Relaxed structures: Mg2ScSbO6

In Mg2ScSbO6, every Sc atom was replaced by Y, La or Lu. Each began in the structure of Mg2ScSbO6, and the atoms and the lattice relaxed within its symmetry.

Mg2ScSbO6 (R3), relaxed in PBEsol (VASP):
{"group": "R3", "cell": {"a": 5.214, "c": 14.022}, "sites": [["Mg", "3a", 0, 0, 0.4951], ["Mg", "3a", 0, 0, 0.9998], ["O", "9b", 0.0351, 0.3491, 0.7708], ["O", "9b", 0.0407, 0.6709, 0.2746], ["Sb", "3a", 0, 0, 0.7028], ["Sc", "3a", 0, 0, 0.2102]]}

Mg2ScSbO6 (R3), relaxed in BEEF-vdW (VASP):
{"group": "R3", "cell": {"a": 5.268, "c": 14.202}, "sites": [["Mg", "3a", 0, 0, 0.4949], ["Mg", "3a", 0, 0, 0.9999], ["O", "9b", 0.0337, 0.3476, 0.7705], ["O", "9b", 0.0404, 0.6705, 0.2748], ["Sb", "3a", 0, 0, 0.7028], ["Sc", "3a", 0, 0, 0.2107]]}

Mg2ScSbO6 (R3), relaxed in LAK (VASP):
{"group": "R3", "cell": {"a": 5.22, "c": 14.088}, "sites": [["Mg", "3a", 0, 0, 0.4955], ["Mg", "3a", 0, 0, 0], ["O", "9b", 0.0321, 0.3463, 0.7703], ["O", "9b", 0.0402, 0.6676, 0.2752], ["Sb", "3a", 0, 0, 0.7025], ["Sc", "3a", 0, 0, 0.2097]]}

Mg2ScSbO6 (R3), relaxed in HSE06 (VASP):
{"group": "R3", "cell": {"a": 5.202, "c": 14.029}, "sites": [["Mg", "3a", 0, 0, 0.4952], ["Mg", "3a", 0, 0, 0.9999], ["O", "9b", 0.0339, 0.3458, 0.7706], ["O", "9b", 0.0415, 0.6708, 0.2752], ["Sb", "3a", 0, 0, 0.7022], ["Sc", "3a", 0, 0, 0.2097]]}

Mg2YSbO6 (R3), relaxed in PBEsol (VASP):
{"group": "R3", "cell": {"a": 5.316, "c": 14.312}, "sites": [["Mg", "3a", 0, 0, 0.5046], ["Mg", "3a", 0, 0, 0.9975], ["O", "9b", 0.0092, 0.3578, 0.5653], ["O", "9b", 0.0595, 0.6904, 0.0583], ["Sb", "3a", 0, 0, 0.2981], ["Y", "3a", 0, 0, 0.7847]]}

Mg2YSbO6 (R3), relaxed in LAK (VASP):
{"group": "R3", "cell": {"a": 5.325, "c": 14.389}, "sites": [["Mg", "3a", 0, 0, 0.5047], ["Mg", "3a", 0, 0, 0.9975], ["O", "9b", 0.0058, 0.354, 0.566], ["O", "9b", 0.0622, 0.6932, 0.0575], ["Sb", "3a", 0, 0, 0.2983], ["Y", "3a", 0, 0, 0.7845]]}

Mg2LaSbO6 (R3), relaxed in PBEsol (VASP):
{"group": "R3", "cell": {"a": 5.399, "c": 14.411}, "sites": [["La", "3a", 0, 0, 0.77], ["Mg", "3a", 0, 0, 0.5046], ["Mg", "3a", 0, 0, 0.9927], ["O", "9b", 0.0048, 0.3444, 0.5696], ["O", "9b", 0.0898, 0.7275, 0.0603], ["Sb", "3a", 0, 0, 0.2987]]}

Mg2LaSbO6 (R3), relaxed in LAK (VASP):
{"group": "R3", "cell": {"a": 5.417, "c": 14.49}, "sites": [["La", "3a", 0, 0, 0.2315], ["Mg", "3a", 0, 0, 0.007], ["Mg", "3a", 0, 0, 0.4953], ["O", "9b", 0.0061, 0.334, 0.7627], ["O", "9b", 0.0295, 0.6031, 0.2739], ["Sb", "3a", 0, 0, 0.7011]]}

Mg2LaSbO6 (R3), relaxed in HSE06 (VASP):
{"group": "R3", "cell": {"a": 5.393, "c": 14.468}, "sites": [["La", "3a", 0, 0, 0.7712], ["Mg", "3a", 0, 0, 0.5049], ["Mg", "3a", 0, 0, 0.993], ["O", "9b", 0.0002, 0.3425, 0.5699], ["O", "9b", 0.0893, 0.7255, 0.0592], ["Sb", "3a", 0, 0, 0.2993]]}

Mg2LuSbO6 (R3), relaxed in PBEsol (VASP):
{"group": "R3", "cell": {"a": 5.288, "c": 14.253}, "sites": [["Lu", "3a", 0, 0, 0.7868], ["Mg", "3a", 0, 0, 0.5046], ["Mg", "3a", 0, 0, 0.9984], ["O", "9b", 0.011, 0.3609, 0.5645], ["O", "9b", 0.0526, 0.682, 0.0582], ["Sb", "3a", 0, 0, 0.2979]]}

Mg2LuSbO6 (R3), relaxed in BEEF-vdW (VASP):
{"group": "R3", "cell": {"a": 5.347, "c": 14.448}, "sites": [["Lu", "3a", 0, 0, 0.2132], ["Mg", "3a", 0, 0, 0.0014], ["Mg", "3a", 0, 0, 0.495], ["O", "9b", 0.0154, 0.7193, 0.609], ["O", "9b", 0.0261, 0.3425, 0.7686], ["Sb", "3a", 0, 0, 0.702]]}

Mg2LuSbO6 (R3), relaxed in HSE06 (VASP):
{"group": "R3", "cell": {"a": 5.282, "c": 14.282}, "sites": [["Lu", "3a", 0, 0, 0.7873], ["Mg", "3a", 0, 0, 0.5046], ["Mg", "3a", 0, 0, 0.9983], ["O", "9b", 0.007, 0.3587, 0.5649], ["O", "9b", 0.0542, 0.6829, 0.0574], ["Sb", "3a", 0, 0, 0.2984]]}

Mg2LuSbO6 (R3), held on the lattice of Mg2ScSbO6, relaxed in r2SCAN (VASP):
{"group": "R3", "cell": {"a": 5.204, "c": 14.037}, "sites": [["Lu", "3a", 0, 0, 0.2143], ["Mg", "3a", 0, 0, 0.0029], ["Mg", "3a", 0, 0, 0.4963], ["O", "9b", 0.0228, 0.7234, 0.6079], ["O", "9b", 0.0237, 0.3444, 0.7683], ["Sb", "3a", 0, 0, 0.7023]]}

Mg2LuSbO6 (R3), held on the lattice of Mg2ScSbO6, relaxed in PBEsol (VASP):
{"group": "R3", "cell": {"a": 5.214, "c": 14.022}, "sites": [["Lu", "3a", 0, 0, 0.7854], ["Mg", "3a", 0, 0, 0.504], ["Mg", "3a", 0, 0, 0.9976], ["O", "9b", 0.0124, 0.3199, 0.8979], ["O", "9b", 0.0552, 0.6877, 0.0592], ["Sb", "3a", 0, 0, 0.2973]]}

Mg2LuSbO6 (R3), held on the lattice of Mg2ScSbO6, relaxed in LAK (VASP):
{"group": "R3", "cell": {"a": 5.22, "c": 14.088}, "sites": [["Lu", "3a", 0, 0, 0.214], ["Mg", "3a", 0, 0, 0.0024], ["Mg", "3a", 0, 0, 0.4963], ["O", "9b", 0.0225, 0.3435, 0.7682], ["O", "9b", 0.0232, 0.7241, 0.6082], ["Sb", "3a", 0, 0, 0.7024]]}

Mg2LuSbO6 (R3), held on the lattice of Mg2ScSbO6, relaxed in HSE06 (VASP):
{"group": "R3", "cell": {"a": 5.202, "c": 14.029}, "sites": [["Lu", "3a", 0, 0, 0.7858], ["Mg", "3a", 0, 0, 0.5039], ["Mg", "3a", 0, 0, 0.9973], ["O", "9b", 0.0098, 0.3569, 0.565], ["O", "9b", 0.0568, 0.6889, 0.0585], ["Sb", "3a", 0, 0, 0.2978]]}
